Relaxed structures: Ba2Mg

One point defect at a time was put into Ba2Mg: Mg vacancy; Ba vacancy. The perfect cell has 24 atoms. Its lattice was held, and the atoms relaxed.

Ba2Mg (I4/mcm), relaxed in PBEsol (Quantum ESPRESSO):
{"group": "I4/mcm", "cell": {"a": 8.897, "c": 7.182}, "sites": [["Ba", "8h", 0.1698, 0.3302, 0.5], ["Mg", "4a", 0, 0, 0.25]]}

A neutral Mg vacancy in Ba2Mg (I4/mcm), 24-atom cell, relaxed in PBEsol (Quantum ESPRESSO):
{"group": "I422", "cell": {"a": 12.582, "c": 14.363}, "sites": [["Ba", "16k", 0.077, 0.246, 0.1288], ["Ba", "16k", 0.0863, 0.2531, 0.6222], ["Mg", "2b", 0, 0, 0.5], ["Mg", "4c", 0, 0.5, 0], ["Mg", "4d", 0, 0.5, 0.25], ["Mg", "4e", 0, 0, 0.2673]]}

A neutral Ba vacancy in Ba2Mg (I4/mcm), 24-atom cell, relaxed in PBEsol (Quantum ESPRESSO):
{"group": "Imm2", "cell": {"a": 12.582, "b": 14.363, "c": 12.582}, "sites": [["Ba", "2a", 0, 0, 0.6334], ["Ba", "2b", 0, 0.5, 0.3231], ["Ba", "2b", 0, 0.5, 0.6618], ["Ba", "4c", 0.1647, 0.5, 0.0065], ["Ba", "4c", 0.1687, 0, 0.9912], ["Ba", "4d", 0, 0.2269, 0.1852], ["Ba", "4d", 0, 0.2499, 0.8343], ["Ba", "8e", 0.1749, 0.2547, 0.503], ["Mg", "8e", 0.2472, 0.3852, 0.7542], ["Mg", "8e", 0.2496, 0.1294, 0.7469]]}
